Sn2Si4C5Ge (Pmm2)

The starting structure is that of SiC (F-43m), with 1/6 of the C replaced by Ge and 1/3 of the Si replaced by Sn in one ordered arrangement.

How was it computed?
The geometry is from r2SCAN (our DFT code, 500 eV cutoff) under symmetry constraints. Values from the hybrid HSE06 (our DFT code) follow a separate relaxation.

Computing times, on virtual CPUs of a shared Intel Xeon server
Method | k-points | One run
r2SCAN (our DFT code) | 10×3×7 | 3.4 min on 2 CPUs
r2SCAN (VASP) | 10×3×7 | not given
r2SCAN-L (VASP) | 10×3×7 | not given
r2SCAN+SOC (our DFT code) | 10×3×7 | 8.6 min on 1 CPU
HSE06 (our DFT code) | 10×3×7 | 3.2 min on 4 CPUs
HISS (our DFT code) | 10×3×7 | 4.3 min on 4 CPUs
One run is the wall time to compute the 12-atom cell from scratch, at fixed geometry with those k-points, plus any analysis of its bands, orbitals and charges, which differs between methods.

The formation energy's elemental references include diamond-cubic C. HSE06 tends to make a metal's bands too wide and its moments too large, so a GGA is often nearer to measurement.

Where are the atoms?
The crystal is orthorhombic (Pmm2). Its primitive cell in JSON:
{"lattice_angstrom": [[3.351, 0.0, 0.0], [0.0, 10.2115, 0.0], [0.0, 0.0, 4.7454]], "species": ["C", "C", "C", "C", "C", "Si", "Si", "Si", "Si", "Ge", "Sn", "Sn"], "fractional": [[0.0, 0.861, 0.9764], [0.0, 0.139, 0.9764], [0.5, 0.3142, 0.5501], [0.5, 0.6858, 0.5501], [0.5, 0.0, 0.4837], [0.5, 0.8488, 0.7542], [0.0, 0.0, 0.2386], [0.5, 0.1512, 0.7542], [0.5, 0.5, 0.682], [0.0, 0.5, 0.991], [0.0, 0.2991, 0.2716], [0.0, 0.7009, 0.2716]]}

What does the calculation predict?
Property | r2SCAN | HSE06
Formation energy (eV/atom) | 0.323 | 0.380
Volume per atom (Å³) | 13.53 | 13.43

It has no band gap in r2SCAN. It has none in HSE06 either.

What is known of its stability?
At 0 K, PBEsol in our DFT code finds no imaginary vibration at the zone centre. In r2SCAN it is unstable against its elements.